Relaxed structures: Ti3Sn

Films of Ti3Sn with (010) faces were cut to different thicknesses. Each has the bulk's composition, and bare surfaces. The in-plane lattice was held at the bulk's, and all atoms relaxed.

The (010) surface of Ti3Sn (Cmcm), 5.2 Å film, relaxed in r2SCAN:
8
Lattice="4.7347 0 0 0 5.7315 0 0 0 16.6866" pbc="T T F"
Sn 1.184 0 6.526
Ti 1.184 2.866 6.827
Ti 3.551 1.396 7.52
Ti 3.551 4.336 7.52
Ti 1.184 1.396 9.167
Ti 1.184 4.336 9.167
Ti 3.551 2.866 9.86
Sn 3.551 0 10.161

The (010) surface of Ti3Sn (Cmcm), 5.2 Å film, relaxed in PBEsol:
8
Lattice="4.6918 0 0 0 5.6933 0 0 0 16.6866" pbc="T T F"
Sn 1.173 0 6.536
Ti 1.173 2.847 6.861
Ti 3.519 1.384 7.528
Ti 3.519 4.309 7.528
Ti 1.173 1.384 9.159
Ti 1.173 4.309 9.159
Ti 3.519 2.847 9.826
Sn 3.519 0 10.151

The (010) surface of Ti3Sn (Cmcm), 5.2 Å film, relaxed in r2SCAN+D3(BJ):
8
Lattice="4.7048 0 0 0 5.6907 0 0 0 16.6866" pbc="T T F"
Sn 1.176 0 6.514
Ti 1.176 2.845 6.808
Ti 3.529 1.39 7.524
Ti 3.529 4.301 7.524
Ti 1.176 1.39 9.162
Ti 1.176 4.301 9.162
Ti 3.529 2.845 9.878
Sn 3.529 0 10.173

The (010) surface of Ti3Sn (Cmcm), 10.4 Å film, relaxed in r2SCAN:
16
Lattice="4.7347 0 0 0 5.7315 0 0 0 21.8787" pbc="T T F"
Sn 1.184 0 6.508
Ti 1.184 2.866 6.516
Ti 3.551 1.505 7.555
Ti 3.551 4.226 7.555
Ti 1.184 1.489 9.088
Ti 1.184 4.243 9.088
Sn 3.551 0 10.052
Ti 3.551 2.866 10.231
Ti 1.184 0 11.647
Sn 1.184 2.866 11.826
Ti 3.551 1.377 12.791
Ti 3.551 4.355 12.791
Ti 1.184 1.361 14.324
Ti 1.184 4.371 14.324
Ti 3.551 0 15.363
Sn 3.551 2.866 15.371

The (010) surface of Ti3Sn (Cmcm), 10.4 Å film, relaxed in PBEsol:
16
Lattice="4.6918 0 0 0 5.6933 0 0 0 21.8787" pbc="T T F"
Sn 1.173 0 6.548
Ti 1.173 2.847 6.604
Ti 3.519 1.489 7.583
Ti 3.519 4.204 7.583
Ti 1.173 1.477 9.115
Ti 1.173 4.217 9.115
Sn 3.519 0 10.062
Ti 3.519 2.847 10.23
Ti 1.173 0 11.648
Sn 1.173 2.847 11.817
Ti 3.519 1.37 12.763
Ti 3.519 4.323 12.763
Ti 1.173 1.357 14.296
Ti 1.173 4.336 14.296
Ti 3.519 0 15.275
Sn 3.519 2.847 15.331

The (010) surface of Ti3Sn (Cmcm), 10.4 Å film, relaxed in r2SCAN+D3(BJ):
16
Lattice="4.7048 0 0 0 5.6907 0 0 0 21.8787" pbc="T T F"
Sn 1.176 0 6.515
Ti 1.176 2.845 6.508
Ti 3.529 1.497 7.567
Ti 3.529 4.194 7.567
Ti 1.176 1.48 9.091
Ti 1.176 4.211 9.091
Sn 3.529 0 10.056
Ti 3.529 2.845 10.24
Ti 1.176 0 11.639
Sn 1.176 2.845 11.823
Ti 3.529 1.366 12.788
Ti 3.529 4.325 12.788
Ti 1.176 1.349 14.311
Ti 1.176 4.342 14.311
Ti 3.529 0 15.371
Sn 3.529 2.845 15.363

The (010) surface of Ti3Sn (Cmcm), 15.6 Å film, relaxed in r2SCAN:
24
Lattice="4.7347 0 0 0 5.7315 0 0 0 27.0708" pbc="T T F"
Sn 1.184 0 6.477
Ti 1.184 2.866 6.473
Ti 3.551 1.51 7.54
Ti 3.551 4.222 7.54
Ti 1.184 1.495 9.04
Ti 1.184 4.237 9.04
Sn 3.551 0 10.029
Ti 3.551 2.866 10.193
Ti 1.184 0 11.652
Sn 1.184 2.866 11.785
Ti 3.551 1.387 12.752
Ti 3.551 4.344 12.752
Ti 1.184 1.387 14.319
Ti 1.184 4.344 14.319
Sn 3.551 2.866 15.286
Ti 3.551 0 15.419
Ti 1.184 2.866 16.878
Sn 1.184 0 17.041
Ti 3.551 1.495 18.031
Ti 3.551 4.237 18.031
Ti 1.184 1.51 19.531
Ti 1.184 4.222 19.531
Sn 3.551 0 20.594
Ti 3.551 2.866 20.598

The (010) surface of Ti3Sn (Cmcm), 15.6 Å film, relaxed in PBEsol:
24
Lattice="4.6918 0 0 0 5.6933 0 0 0 27.0708" pbc="T T F"
Sn 1.173 0 6.546
Ti 1.173 2.847 6.574
Ti 3.519 1.496 7.598
Ti 3.519 4.197 7.598
Ti 1.173 1.484 9.091
Ti 1.173 4.21 9.091
Sn 3.519 0 10.068
Ti 3.519 2.847 10.218
Ti 1.173 0 11.682
Sn 1.173 2.847 11.805
Ti 3.519 1.374 12.757
Ti 3.519 4.319 12.757
Ti 1.173 1.374 14.314
Ti 1.173 4.319 14.314
Sn 3.519 2.847 15.265
Ti 3.519 0 15.389
Ti 1.173 2.847 16.853
Sn 1.173 0 17.003
Ti 3.519 1.484 17.98
Ti 3.519 4.21 17.98
Ti 1.173 1.496 19.472
Ti 1.173 4.197 19.472
Sn 3.519 0 20.525
Ti 3.519 2.847 20.496

The (010) surface of Ti3Sn (Cmcm), 15.6 Å film, relaxed in r2SCAN+D3(BJ):
24
Lattice="4.7048 0 0 0 5.6907 0 0 0 27.0708" pbc="T T F"
Sn 1.176 0 6.5
Ti 1.176 2.845 6.489
Ti 3.529 1.499 7.568
Ti 3.529 4.191 7.568
Ti 1.176 1.484 9.064
Ti 1.176 4.207 9.064
Sn 3.529 0 10.05
Ti 3.529 2.845 10.216
Ti 1.176 0 11.658
Sn 1.176 2.845 11.795
Ti 3.529 1.376 12.759
Ti 3.529 4.314 12.759
Ti 1.176 1.376 14.311
Ti 1.176 4.314 14.311
Sn 3.529 2.845 15.276
Ti 3.529 0 15.413
Ti 1.176 2.845 16.854
Sn 1.176 0 17.021
Ti 3.529 1.484 18.007
Ti 3.529 4.207 18.007
Ti 1.176 1.499 19.503
Ti 1.176 4.191 19.503
Sn 3.529 0 20.571
Ti 3.529 2.845 20.582
